Relaxed structures: CrTaSe4

In CrTaSe4, every Cr atom was replaced by V, Fe or Ga. Each began in the structure of CrTaSe4, and the atoms and the lattice relaxed within its symmetry.

CrTaSe4 (Cmmm), spin-polarized, unstable to distortion according to a learned potential, relaxed in PBE (GPAW):
{"group": "Cmmm", "cell": {"a": 8.542, "b": 8.769, "c": 3.621}, "sites": [["Cr", "2a", 0, 0, 0], ["Se", "4h", 0.1956, 0, 0.5], ["Se", "4i", 0, 0.294, 0], ["Ta", "2c", 0, 0.5, 0.5]]}

GaTaSe4 (Cmmm), held on the lattice of CrTaSe4, relaxed in PBE (GPAW):
{"group": "Cmmm", "cell": {"a": 8.542, "b": 8.769, "c": 3.621}, "sites": [["Ga", "2a", 0, 0, 0], ["Se", "4h", 0.1997, 0, 0.5], ["Se", "4i", 0, 0.2982, 0], ["Ta", "2c", 0, 0.5, 0.5]]}
